Relaxed structures: V3Ag

Hydrostatic pressure was applied to V3Ag. The atoms and the lattice relaxed at each pressure.

V3Ag (Pm-3m), unstable to distortion according to a learned potential, relaxed in PBEsol (VASP):
{"group": "Pm-3m", "cell": {"a": 3.821}, "sites": [["Ag", "1a", 0, 0, 0], ["V", "3c", 0, 0.5, 0.5]]}

V3Ag (Pm-3m), unstable to distortion according to a learned potential, relaxed in r2SCAN+rVV10 (VASP):
{"group": "Pm-3m", "cell": {"a": 3.842}, "sites": [["Ag", "1a", 0, 0, 0], ["V", "3c", 0, 0.5, 0.5]]}

V3Ag (Pm-3m), at 2.5 GPa, relaxed in r2SCAN (VASP):
{"group": "Pm-3m", "cell": {"a": 3.836}, "sites": [["Ag", "1a", 0, 0, 0], ["V", "3c", 0, 0.5, 0.5]]}

V3Ag (Pm-3m), at 2.5 GPa, relaxed in PBEsol (VASP):
{"group": "Pm-3m", "cell": {"a": 3.804}, "sites": [["Ag", "1a", 0, 0, 0], ["V", "3c", 0, 0.5, 0.5]]}

V3Ag (Pm-3m), at 2.5 GPa, relaxed in r2SCAN+rVV10 (VASP):
{"group": "Pm-3m", "cell": {"a": 3.826}, "sites": [["Ag", "1a", 0, 0, 0], ["V", "3c", 0, 0.5, 0.5]]}

V3Ag (Pm-3m), at 5 GPa, relaxed in r2SCAN (VASP):
{"group": "Pm-3m", "cell": {"a": 3.82}, "sites": [["Ag", "1a", 0, 0, 0], ["V", "3c", 0, 0.5, 0.5]]}

V3Ag (Pm-3m), at 5 GPa, relaxed in PBEsol (VASP):
{"group": "Pm-3m", "cell": {"a": 3.789}, "sites": [["Ag", "1a", 0, 0, 0], ["V", "3c", 0, 0.5, 0.5]]}

V3Ag (Pm-3m), at 5 GPa, relaxed in r2SCAN+rVV10 (VASP):
{"group": "Pm-3m", "cell": {"a": 3.81}, "sites": [["Ag", "1a", 0, 0, 0], ["V", "3c", 0, 0.5, 0.5]]}

V3Ag (Pm-3m), at 7.5 GPa, relaxed in r2SCAN (VASP):
{"group": "Pm-3m", "cell": {"a": 3.805}, "sites": [["Ag", "1a", 0, 0, 0], ["V", "3c", 0, 0.5, 0.5]]}

V3Ag (Pm-3m), at 7.5 GPa, relaxed in PBEsol (VASP):
{"group": "Pm-3m", "cell": {"a": 3.774}, "sites": [["Ag", "1a", 0, 0, 0], ["V", "3c", 0, 0.5, 0.5]]}

V3Ag (Pm-3m), at 7.5 GPa, relaxed in r2SCAN+rVV10 (VASP):
{"group": "Pm-3m", "cell": {"a": 3.795}, "sites": [["Ag", "1a", 0, 0, 0], ["V", "3c", 0, 0.5, 0.5]]}
